Cd3SbBr3 (Pm)

This crystal was modelled from Zn3SbI3 (Pm) by replacing Zn by Cd, then replacing I by Br.

VASP relaxed the cell in r2SCAN, with PBE PAW potentials (Br, Cd, Sb), a 450 eV cutoff, Gaussian smearing of 0.02 eV. That geometry also served for the hybrid HSE06 (PySCF). A copy was also relaxed with PBEsol (VASP).

Computing times, on virtual CPUs of a shared Intel Xeon server
Method | k-points | One run
r2SCAN (VASP) | 3×5×3 | not given
PBEsol (VASP) | 3×5×3 | not given
SCAN (GPAW) | 3×5×3 | not given
MS-PBEl (VASP) | 3×5×3 | not given
B3LYP (PySCF) | 2×3×2 | 21 min on 1 CPU
HSE06 (PySCF) | 2×3×2 | 21 min on 1 CPU
One run is the wall time to compute the 7-atom cell from scratch, at fixed geometry with those k-points, plus any analysis of its bands, orbitals and charges, which differs between methods.

Spin-orbit coupling is left out of the properties listed below, though the crystal holds Sb. The formation energy's elemental references include the Br2 molecule.

The crystal is monoclinic (Pm). Its primitive cell in JSON:
{"lattice_angstrom": [[7.3396, 0.0, -0.6002], [0.0, 4.7773, 0.0], [-0.6776, 0.0, 7.3303]], "species": ["Cd", "Cd", "Cd", "Sb", "Br", "Br", "Br"], "fractional": [[0.0443, 0.0, 0.9756], [0.4902, 0.0, 0.7672], [0.9131, 0.5, 0.5109], [0.8166, 0.0, 0.6431], [0.4015, 0.0, 0.1018], [0.9418, 0.5, 0.1477], [0.3056, 0.5, 0.6377]]}

Property | Method and value
Band gap (eV) | r2SCAN gives 1.04, HSE06 gives 1.38, PBEsol gives 0.56
Formation energy (eV/atom) | r2SCAN gives −0.754, PBEsol gives −0.588
Volume per atom (Å³) | r2SCAN gives 36.44, PBEsol gives 36.37
Bulk modulus (GPa) | r2SCAN gives 12, PBEsol gives 11

In r2SCAN the gap is direct; the valence edge is mainly Sb p. Local-orbital BLYP in the program SIESTA disagrees on the volume per atom, giving 42.02 Å³. The hybrid B3LYP in the program PySCF disagrees on the band gap, giving 1.82 eV.

At 0 K, PBEsol finds a vibration that is very soft or unstable, though PBEsol in the program GPAW finds no imaginary vibration at the zone centre.